Relaxed structures: KInTe2

In KInTe2, one In atom in 8 was replaced by Ti or Zn. All runs used one cell of 32 atoms, in which the atoms and the lattice relaxed.

Ti substituting for In in KInTe2 (I4/mcm), 1 in 8, spin-polarized, relaxed in PBEsol:
{"group": "I-4m2", "cell": {"a": 12.077, "c": 14.53}, "sites": [["In", "2b", 0, 0, 0.5], ["In", "2c", 0, 0.5, 0.25], ["In", "2d", 0, 0.5, 0.75], ["In", "4e", 0, 0, 0.2474], ["In", "4f", 0, 0.5, 0.0014], ["K", "8g", 0.248, 0.248, 0.5], ["K", "8h", 0.2485, 0.2515, 0.75], ["Te", "8i", 0, 0.1727, 0.8844], ["Te", "8i", 0, 0.1791, 0.3743], ["Te", "8i", 0, 0.3203, 0.1259], ["Te", "8i", 0, 0.3215, 0.6238], ["Ti", "2a", 0, 0, 0]]}

Zn substituting for In in KInTe2 (I4/mcm), 1 in 8, relaxed in PBEsol:
{"group": "I-4m2", "cell": {"a": 11.994, "c": 14.573}, "sites": [["In", "2b", 0, 0, 0.5], ["In", "2c", 0, 0.5, 0.25], ["In", "2d", 0, 0.5, 0.75], ["In", "4e", 0, 0, 0.2468], ["In", "4f", 0, 0.5, 0.0014], ["K", "8g", 0.248, 0.248, 0], ["K", "8h", 0.2478, 0.2522, 0.75], ["Te", "8i", 0, 0.1727, 0.8819], ["Te", "8i", 0, 0.1787, 0.3744], ["Te", "8i", 0, 0.3198, 0.1259], ["Te", "8i", 0, 0.3212, 0.6242], ["Zn", "2a", 0, 0, 0]]}
